Relaxed structures: W2Mo2S3Te5

A uniaxial stress strained W2Mo2S3Te5 along [100]. Positive strain is tensile. Indices refer to the conventional cell of the ordered crystal (Pm). The atoms and the rest of the lattice relaxed, so that the only stress is the imposed one.

W2Mo2S3Te5 (Pm), relaxed in r2SCAN+D3(BJ) (VASP):
{"group": "Pm", "cell": {"a": 5.835, "b": 3.389, "c": 13.976, "beta": 92.05}, "sites": [["Mo", "1a", 0.306, 0, 0.2478], ["Mo", "1b", 0.8068, 0.5, 0.2481], ["S", "1a", 0.6303, 0, 0.146], ["S", "1b", 0.1478, 0.5, 0.3505], ["S", "1b", 0.8675, 0.5, 0.8615], ["Te", "1a", 0.3491, 0, 0.6265], ["Te", "1a", 0.3755, 0, 0.8905], ["Te", "1a", 0.6514, 0, 0.3839], ["Te", "1b", 0.1273, 0.5, 0.111], ["Te", "1b", 0.8497, 0.5, 0.6194], ["W", "1a", 0.7033, 0, 0.7565], ["W", "1b", 0.1854, 0.5, 0.7582]]}

W2Mo2S3Te5 (Pm), relaxed in PBE+D3(BJ) (GPAW):
{"group": "Pm", "cell": {"a": 5.774, "b": 3.356, "c": 13.548, "beta": 92.04}, "sites": [["Mo", "1a", 0.3073, 0, 0.2489], ["Mo", "1b", 0.8085, 0.5, 0.2487], ["S", "1a", 0.6317, 0, 0.1419], ["S", "1b", 0.1496, 0.5, 0.3566], ["S", "1b", 0.8657, 0.5, 0.8657], ["Te", "1a", 0.3464, 0, 0.6194], ["Te", "1a", 0.3748, 0, 0.8957], ["Te", "1a", 0.6532, 0, 0.3892], ["Te", "1b", 0.1285, 0.5, 0.107], ["Te", "1b", 0.8488, 0.5, 0.6134], ["W", "1a", 0.7005, 0, 0.7557], ["W", "1b", 0.1851, 0.5, 0.7578]]}

W2Mo2S3Te5 (Pm), relaxed in optB88-vdW (CP2K):
{"group": "Pm", "cell": {"a": 5.921, "b": 3.449, "c": 14.314, "beta": 93.0}, "sites": [["Mo", "1a", 0.2907, 0, 0.2472], ["Mo", "1b", 0.7918, 0.5, 0.2475], ["S", "1a", 0.6115, 0, 0.1481], ["S", "1b", 0.1367, 0.5, 0.3474], ["S", "1b", 0.8866, 0.5, 0.8595], ["Te", "1a", 0.3594, 0, 0.6291], ["Te", "1a", 0.3958, 0, 0.8905], ["Te", "1a", 0.6419, 0, 0.3829], ["Te", "1b", 0.1069, 0.5, 0.1107], ["Te", "1b", 0.8593, 0.5, 0.6207], ["W", "1a", 0.7203, 0, 0.7573], ["W", "1b", 0.1991, 0.5, 0.7591]]}

W2Mo2S3Te5 (Pm), -1.5% uniaxial strain along [100], relaxed in r2SCAN+D3(BJ) (VASP):
{"group": "Pm", "cell": {"a": 5.747, "b": 3.4, "c": 14.019, "beta": 92.16}, "sites": [["Mo", "1a", 0.3055, 0, 0.248], ["Mo", "1b", 0.8062, 0.5, 0.2483], ["S", "1a", 0.6304, 0, 0.1461], ["S", "1b", 0.1492, 0.5, 0.3508], ["S", "1b", 0.8675, 0.5, 0.8612], ["Te", "1a", 0.3476, 0, 0.6257], ["Te", "1a", 0.3755, 0, 0.8908], ["Te", "1a", 0.653, 0, 0.3843], ["Te", "1b", 0.1271, 0.5, 0.1111], ["Te", "1b", 0.8481, 0.5, 0.6194], ["W", "1a", 0.7028, 0, 0.7564], ["W", "1b", 0.1872, 0.5, 0.758]]}

W2Mo2S3Te5 (Pm), -1.5% uniaxial strain along [100], relaxed in PBE+D3(BJ) (GPAW):
{"group": "Pm", "cell": {"a": 5.687, "b": 3.365, "c": 13.592, "beta": 92.13}, "sites": [["Mo", "1a", 0.3068, 0, 0.249], ["Mo", "1b", 0.808, 0.5, 0.2489], ["S", "1a", 0.6321, 0, 0.1419], ["S", "1b", 0.1511, 0.5, 0.3569], ["S", "1b", 0.8655, 0.5, 0.8654], ["Te", "1a", 0.3448, 0, 0.6187], ["Te", "1a", 0.3745, 0, 0.8961], ["Te", "1a", 0.6547, 0, 0.3894], ["Te", "1b", 0.1284, 0.5, 0.107], ["Te", "1b", 0.8473, 0.5, 0.6135], ["W", "1a", 0.6999, 0, 0.7557], ["W", "1b", 0.187, 0.5, 0.7576]]}

W2Mo2S3Te5 (Pm), -1.5% uniaxial strain along [100], relaxed in optB88-vdW (CP2K):
{"group": "Pm", "cell": {"a": 5.832, "b": 3.462, "c": 14.369, "beta": 93.31}, "sites": [["Mo", "1a", 0.2898, 0, 0.2473], ["Mo", "1b", 0.7909, 0.5, 0.2476], ["S", "1a", 0.6104, 0, 0.1482], ["S", "1b", 0.1387, 0.5, 0.3475], ["S", "1b", 0.8879, 0.5, 0.8591], ["Te", "1a", 0.3571, 0, 0.6285], ["Te", "1a", 0.3973, 0, 0.8908], ["Te", "1a", 0.6443, 0, 0.383], ["Te", "1b", 0.1051, 0.5, 0.1108], ["Te", "1b", 0.8568, 0.5, 0.6209], ["W", "1a", 0.72, 0, 0.7573], ["W", "1b", 0.2017, 0.5, 0.7589]]}

W2Mo2S3Te5 (Pm), -0.75% uniaxial strain along [100], relaxed in r2SCAN+D3(BJ) (VASP):
{"group": "Pm", "cell": {"a": 5.791, "b": 3.394, "c": 13.996, "beta": 92.09}, "sites": [["Mo", "1a", 0.3056, 0, 0.2479], ["Mo", "1b", 0.8064, 0.5, 0.2482], ["S", "1a", 0.6303, 0, 0.146], ["S", "1b", 0.1483, 0.5, 0.3507], ["S", "1b", 0.8676, 0.5, 0.8614], ["Te", "1a", 0.3485, 0, 0.6261], ["Te", "1a", 0.3755, 0, 0.8907], ["Te", "1a", 0.652, 0, 0.3841], ["Te", "1b", 0.1272, 0.5, 0.1111], ["Te", "1b", 0.8491, 0.5, 0.6194], ["W", "1a", 0.7032, 0, 0.7564], ["W", "1b", 0.1863, 0.5, 0.7581]]}

W2Mo2S3Te5 (Pm), -0.75% uniaxial strain along [100], relaxed in PBE+D3(BJ) (GPAW):
{"group": "Pm", "cell": {"a": 5.73, "b": 3.361, "c": 13.57, "beta": 92.09}, "sites": [["Mo", "1a", 0.307, 0, 0.2489], ["Mo", "1b", 0.8082, 0.5, 0.2488], ["S", "1a", 0.6318, 0, 0.1419], ["S", "1b", 0.1503, 0.5, 0.3567], ["S", "1b", 0.8656, 0.5, 0.8655], ["Te", "1a", 0.3456, 0, 0.619], ["Te", "1a", 0.3747, 0, 0.8959], ["Te", "1a", 0.6539, 0, 0.3893], ["Te", "1b", 0.1284, 0.5, 0.107], ["Te", "1b", 0.8481, 0.5, 0.6134], ["W", "1a", 0.7002, 0, 0.7557], ["W", "1b", 0.1861, 0.5, 0.7577]]}

W2Mo2S3Te5 (Pm), -0.75% uniaxial strain along [100], relaxed in optB88-vdW (CP2K):
{"group": "Pm", "cell": {"a": 5.876, "b": 3.455, "c": 14.342, "beta": 93.14}, "sites": [["Mo", "1a", 0.2904, 0, 0.2472], ["Mo", "1b", 0.7915, 0.5, 0.2475], ["S", "1a", 0.6112, 0, 0.1481], ["S", "1b", 0.1378, 0.5, 0.3474], ["S", "1b", 0.887, 0.5, 0.8594], ["Te", "1a", 0.3582, 0, 0.6289], ["Te", "1a", 0.3964, 0, 0.8907], ["Te", "1a", 0.6431, 0, 0.3829], ["Te", "1b", 0.1063, 0.5, 0.1107], ["Te", "1b", 0.8579, 0.5, 0.6209], ["W", "1a", 0.7199, 0, 0.7573], ["W", "1b", 0.2002, 0.5, 0.7591]]}

W2Mo2S3Te5 (Pm), +0.75% uniaxial strain along [100], relaxed in r2SCAN+D3(BJ) (VASP):
{"group": "Pm", "cell": {"a": 5.878, "b": 3.384, "c": 13.952, "beta": 91.98}, "sites": [["Mo", "1a", 0.3059, 0, 0.2478], ["Mo", "1b", 0.8066, 0.5, 0.2482], ["S", "1a", 0.63, 0, 0.146], ["S", "1b", 0.1467, 0.5, 0.3504], ["S", "1b", 0.8678, 0.5, 0.8616], ["Te", "1a", 0.3503, 0, 0.6268], ["Te", "1a", 0.3758, 0, 0.8903], ["Te", "1a", 0.6503, 0, 0.3839], ["Te", "1b", 0.1271, 0.5, 0.1111], ["Te", "1b", 0.8508, 0.5, 0.6193], ["W", "1a", 0.704, 0, 0.7564], ["W", "1b", 0.1847, 0.5, 0.7583]]}

W2Mo2S3Te5 (Pm), +0.75% uniaxial strain along [100], relaxed in PBE+D3(BJ) (GPAW):
{"group": "Pm", "cell": {"a": 5.817, "b": 3.352, "c": 13.526, "beta": 92.0}, "sites": [["Mo", "1a", 0.3075, 0, 0.2488], ["Mo", "1b", 0.8087, 0.5, 0.2487], ["S", "1a", 0.6315, 0, 0.1419], ["S", "1b", 0.1489, 0.5, 0.3564], ["S", "1b", 0.8658, 0.5, 0.8658], ["Te", "1a", 0.3471, 0, 0.6198], ["Te", "1a", 0.375, 0, 0.8955], ["Te", "1a", 0.6524, 0, 0.389], ["Te", "1b", 0.1284, 0.5, 0.107], ["Te", "1b", 0.8496, 0.5, 0.6134], ["W", "1a", 0.7008, 0, 0.7558], ["W", "1b", 0.1842, 0.5, 0.7579]]}

W2Mo2S3Te5 (Pm), +0.75% uniaxial strain along [100], relaxed in optB88-vdW (CP2K):
{"group": "Pm", "cell": {"a": 5.965, "b": 3.443, "c": 14.287, "beta": 92.86}, "sites": [["Mo", "1a", 0.291, 0, 0.2472], ["Mo", "1b", 0.7921, 0.5, 0.2475], ["S", "1a", 0.6119, 0, 0.148], ["S", "1b", 0.1356, 0.5, 0.3474], ["S", "1b", 0.8862, 0.5, 0.8597], ["Te", "1a", 0.3606, 0, 0.6294], ["Te", "1a", 0.3953, 0, 0.8903], ["Te", "1a", 0.6406, 0, 0.3828], ["Te", "1b", 0.1076, 0.5, 0.1107], ["Te", "1b", 0.8605, 0.5, 0.6206], ["W", "1a", 0.7205, 0, 0.7573], ["W", "1b", 0.1981, 0.5, 0.7592]]}

W2Mo2S3Te5 (Pm), +1.5% uniaxial strain along [100], relaxed in r2SCAN+D3(BJ) (VASP):
{"group": "Pm", "cell": {"a": 5.922, "b": 3.379, "c": 13.931, "beta": 91.95}, "sites": [["Mo", "1a", 0.306, 0, 0.2478], ["Mo", "1b", 0.8067, 0.5, 0.2482], ["S", "1a", 0.6298, 0, 0.1461], ["S", "1b", 0.1461, 0.5, 0.3504], ["S", "1b", 0.868, 0.5, 0.8616], ["Te", "1a", 0.3509, 0, 0.6271], ["Te", "1a", 0.3761, 0, 0.89], ["Te", "1a", 0.6495, 0, 0.3839], ["Te", "1b", 0.127, 0.5, 0.1112], ["Te", "1b", 0.8516, 0.5, 0.6192], ["W", "1a", 0.7044, 0, 0.7563], ["W", "1b", 0.1839, 0.5, 0.7583]]}

W2Mo2S3Te5 (Pm), +1.5% uniaxial strain along [100], relaxed in PBE+D3(BJ) (GPAW):
{"group": "Pm", "cell": {"a": 5.86, "b": 3.348, "c": 13.503, "beta": 91.97}, "sites": [["Mo", "1a", 0.3077, 0, 0.2488], ["Mo", "1b", 0.8089, 0.5, 0.2486], ["S", "1a", 0.6314, 0, 0.142], ["S", "1b", 0.1483, 0.5, 0.3563], ["S", "1b", 0.866, 0.5, 0.8659], ["Te", "1a", 0.3477, 0, 0.6201], ["Te", "1a", 0.3752, 0, 0.8953], ["Te", "1a", 0.6517, 0, 0.3889], ["Te", "1b", 0.1284, 0.5, 0.107], ["Te", "1b", 0.8503, 0.5, 0.6133], ["W", "1a", 0.7011, 0, 0.7557], ["W", "1b", 0.1833, 0.5, 0.758]]}

W2Mo2S3Te5 (Pm), +1.5% uniaxial strain along [100], relaxed in optB88-vdW (CP2K):
{"group": "Pm", "cell": {"a": 6.009, "b": 3.438, "c": 14.259, "beta": 92.72}, "sites": [["Mo", "1a", 0.2929, 0, 0.2469], ["Mo", "1b", 0.7939, 0.5, 0.2472], ["S", "1a", 0.6138, 0, 0.1478], ["S", "1b", 0.1362, 0.5, 0.3471], ["S", "1b", 0.8842, 0.5, 0.86], ["Te", "1a", 0.3602, 0, 0.63], ["Te", "1a", 0.3933, 0, 0.8903], ["Te", "1a", 0.6411, 0, 0.3826], ["Te", "1b", 0.1097, 0.5, 0.1105], ["Te", "1b", 0.8601, 0.5, 0.6207], ["W", "1a", 0.7193, 0, 0.7574], ["W", "1b", 0.1954, 0.5, 0.7595]]}

W2Mo2S3Te5 (Pm), +1.5% uniaxial strain along [100], other dimensions held, relaxed in r2SCAN+D3(BJ) (VASP):
{"group": "Pm", "cell": {"a": 5.922, "b": 3.389, "c": 13.974, "beta": 92.1}, "sites": [["Mo", "1a", 0.3051, 0, 0.2478], ["Mo", "1b", 0.8059, 0.5, 0.2482], ["S", "1a", 0.6285, 0, 0.1466], ["S", "1b", 0.146, 0.5, 0.35], ["S", "1b", 0.8694, 0.5, 0.8611], ["Te", "1a", 0.351, 0, 0.6275], ["Te", "1a", 0.3775, 0, 0.8895], ["Te", "1a", 0.6497, 0, 0.3835], ["Te", "1b", 0.1256, 0.5, 0.1116], ["Te", "1b", 0.8514, 0.5, 0.6197], ["W", "1a", 0.7053, 0, 0.7563], ["W", "1b", 0.1848, 0.5, 0.7582]]}

W2Mo2S3Te5 (Pm), +1.5% uniaxial strain along [100], other dimensions held, relaxed in PBE+D3(BJ) (GPAW):
{"group": "Pm", "cell": {"a": 5.86, "b": 3.356, "c": 13.548, "beta": 92.07}, "sites": [["Mo", "1a", 0.3073, 0, 0.2488], ["Mo", "1b", 0.8085, 0.5, 0.2487], ["S", "1a", 0.6308, 0, 0.1425], ["S", "1b", 0.1485, 0.5, 0.3558], ["S", "1b", 0.8666, 0.5, 0.8653], ["Te", "1a", 0.3476, 0, 0.6206], ["Te", "1a", 0.3758, 0, 0.8948], ["Te", "1a", 0.652, 0, 0.3886], ["Te", "1b", 0.1278, 0.5, 0.1075], ["Te", "1b", 0.8498, 0.5, 0.6138], ["W", "1a", 0.7015, 0, 0.7557], ["W", "1b", 0.1837, 0.5, 0.7579]]}

W2Mo2S3Te5 (Pm), +1.5% uniaxial strain along [100], other dimensions held, relaxed in optB88-vdW (CP2K):
{"group": "Pm", "cell": {"a": 6.01, "b": 3.449, "c": 14.319, "beta": 93.04}, "sites": [["Mo", "1a", 0.2905, 0, 0.2472], ["Mo", "1b", 0.7916, 0.5, 0.2475], ["S", "1a", 0.6104, 0, 0.1486], ["S", "1b", 0.1353, 0.5, 0.3468], ["S", "1b", 0.8877, 0.5, 0.8591], ["Te", "1a", 0.3608, 0, 0.6302], ["Te", "1a", 0.397, 0, 0.8895], ["Te", "1a", 0.6406, 0, 0.3823], ["Te", "1b", 0.106, 0.5, 0.1113], ["Te", "1b", 0.8605, 0.5, 0.621], ["W", "1a", 0.7216, 0, 0.7572], ["W", "1b", 0.198, 0.5, 0.7591]]}
